Tetragonal Cr8Rh from first principles

The starting structure is a calculated one from the Alexandria database (agm005504737).

Method
Structure relaxed by r2SCAN in our DFT code. Also run on that structure: the hybrid HSE06 (our DFT code). Relaxed separately: PBEsol (our DFT code) and the machine-learned potential PET-OMat-S.

Computing times, on virtual CPUs of a shared AMD EPYC server
Method | k-points | One run
r2SCAN (our DFT code) | 12×12×12 | 63 s on 2 CPUs
r2SCAN (VASP) | 12×12×12 | not given
PBEsol (our DFT code) | 12×12×12 | 83 s on 1 CPU
OFR2 (VASP) | 12×12×12 | not given
r2SCAN+rVV10 (our DFT code) | 12×12×12 | 81 s on 6 CPUs
HSE06 (our DFT code) | 11×11×11 | 69 s on 16 CPUs
HISS (our DFT code) | 11×11×11 | 66 s on 16 CPUs
PET-OMat-S | n/a | under 1 s on 1 CPU
One run is the wall time to compute the 9-atom cell from scratch, at fixed geometry with those k-points, plus any analysis of its bands, orbitals and charges, which differs between methods.

The properties listed below are for a state with no moment on Cr. HSE06 tends to make a metal's bands too wide and its moments too large, so a GGA is often nearer to measurement. The density of states is a broadened average over interpolated bands, and can be 20% or more from the value at the Fermi level itself. A review of the runs doubts the formation energy from r2SCAN (our DFT code), r2SCAN+rVV10 (our DFT code) and HSE06 (our DFT code), as a missing or small moment may come from starting with too little spin, or none.

Properties
Property | r2SCAN | HSE06 | PBEsol | PET-OMat-S
Formation energy (eV/atom) | 0.288 | n/a | 0.062 | 0.060
Volume per atom (Å³) | 11.69 | n/a | 11.51 | 11.95
Bulk modulus (GPa) | n/a | n/a | 276 | 209
Density of states at E_F (states/eV per atom) | 0.91 | 0.60 | 1.03 | n/a
Shear modulus (GPa) | n/a | n/a | 110 | 86
Debye temperature from elasticity (K) | n/a | n/a | 537 | 477
Highest phonon at Γ (cm⁻¹) | n/a | n/a | 373 | 332

It has no band gap in r2SCAN, and the states at the Fermi level are mainly Cr d. It has none in HSE06 or HISS either.

Stability
At 0 K, PBEsol finds no imaginary vibration at the zone centre. In r2SCAN it is unstable against its elements.

Structure
{"space_group": "I4/mmm (No. 139)", "abc_angstrom": [8.594, 8.594, 2.849], "angles": [90, 90, 90], "sites": [["Cr", "8h", 0.3242, 0.3242, 0], ["Cr", "8i", 0, 0.3356, 0], ["Rh", "2a", 0, 0, 0]]}